Relaxed structures: Bi2Sb2Se3Te3

In Bi2Sb2Se3Te3, one Se atom in 9 (3-fold site) was replaced by P or I. All runs used one cell of 30 atoms, in which the atoms and the lattice relaxed.

Bi2Sb2Se3Te3 (P-1), relaxed in PBEsol (VASP):
{"group": "P-1", "cell": {"a": 4.196, "b": 7.244, "c": 10.223, "alpha": 83.55, "beta": 78.16, "gamma": 89.98}, "sites": [["Bi", "2i", 0.0965, 0.6895, 0.8075], ["Sb", "2i", 0.4005, 0.806, 0.1991], ["Se", "1e", 0.5, 0.5, 0], ["Se", "2i", 0.3292, 0.107, 0.3425], ["Te", "1a", 0, 0, 0], ["Te", "2i", 0.191, 0.378, 0.6203]]}

P substituting for Se (3-fold site) in Bi2Sb2Se3Te3 (P-1), 1 in 9, relaxed in PBEsol (VASP):
30
Lattice="0.8254 4.1262 -7.165 -10.0424 -2.1151 -0.0169 -0.7746 8.3201 7.2109" pbc="T T T"
Te -9.208 2.016 -7.175
Bi -1.46 4.02 -5.006
Te -5.662 2.007 -4.464
Se 0.405 2.058 -3.572
Se -9.547 4.127 -3.581
Te -3.509 4.154 -2.702
Te -3.486 8.3 -2.671
Bi -7.843 6.16 -2.253
Bi -7.795 2.037 -2.229
Sb -1.828 2.078 -1.39
Sb -1.804 6.223 -1.383
Sb -1.968 10.382 -1.2
Se -6.483 -0.076 -0.772
Se -6.463 4.057 -0.761
Se -6.445 8.256 -0.722
Te -10.011 2.023 -0.005
Te -10.002 6.194 0.015
Se -3.509 2.119 0.771
Se -3.491 6.242 0.764
P -3.561 10.385 0.843
Sb -8.168 -0.047 1.384
Sb -8.197 4.109 1.408
Sb -8.122 8.258 1.406
Bi -2.235 8.418 2.208
Bi -2.127 4.176 2.263
Te -6.494 2.032 2.704
Te -6.486 6.165 2.725
Se -10.297 4.098 3.545
Te -4.322 8.343 4.506
Bi -8.651 6.166 4.953

I substituting for Se (3-fold site) in Bi2Sb2Se3Te3 (P-1), 1 in 9, relaxed in PBEsol (VASP):
30
Lattice="0.8529 4.2527 -7.292 -10.0542 -2.1378 0.0474 -0.8286 8.4505 7.2629" pbc="T T T"
Bi -1.242 4.397 -4.911
Te -5.82 2.115 -4.436
Se 0.395 6.369 -3.646
Te -3.423 8.471 -2.796
Te -3.434 4.24 -2.735
Bi -7.919 2.093 -2.222
Bi -7.742 6.333 -2.185
Sb -1.793 2.114 -1.423
Sb -1.829 6.358 -1.403
Se -6.549 8.45 -0.758
Se -6.574 -0.001 -0.744
Se -6.527 4.202 -0.747
Te -0.006 4.247 0.016
Te -10.019 6.327 0.005
Te 0.012 12.691 -0.027
I -3.709 10.6 0.715
Se -3.493 2.089 0.769
Se -3.495 6.354 0.778
Sb -8.244 -0.023 1.443
Sb -8.169 4.211 1.437
Sb -8.24 8.436 1.456
Bi -2.244 4.189 2.199
Bi -2.079 8.346 2.281
Te -6.576 2.095 2.768
Te -6.591 6.348 2.794
Se -0.489 6.338 3.645
Se -0.402 10.578 3.612
Te -4.218 8.434 4.477
Bi -8.687 6.359 5.073
Sb -2.488 6.321 5.654
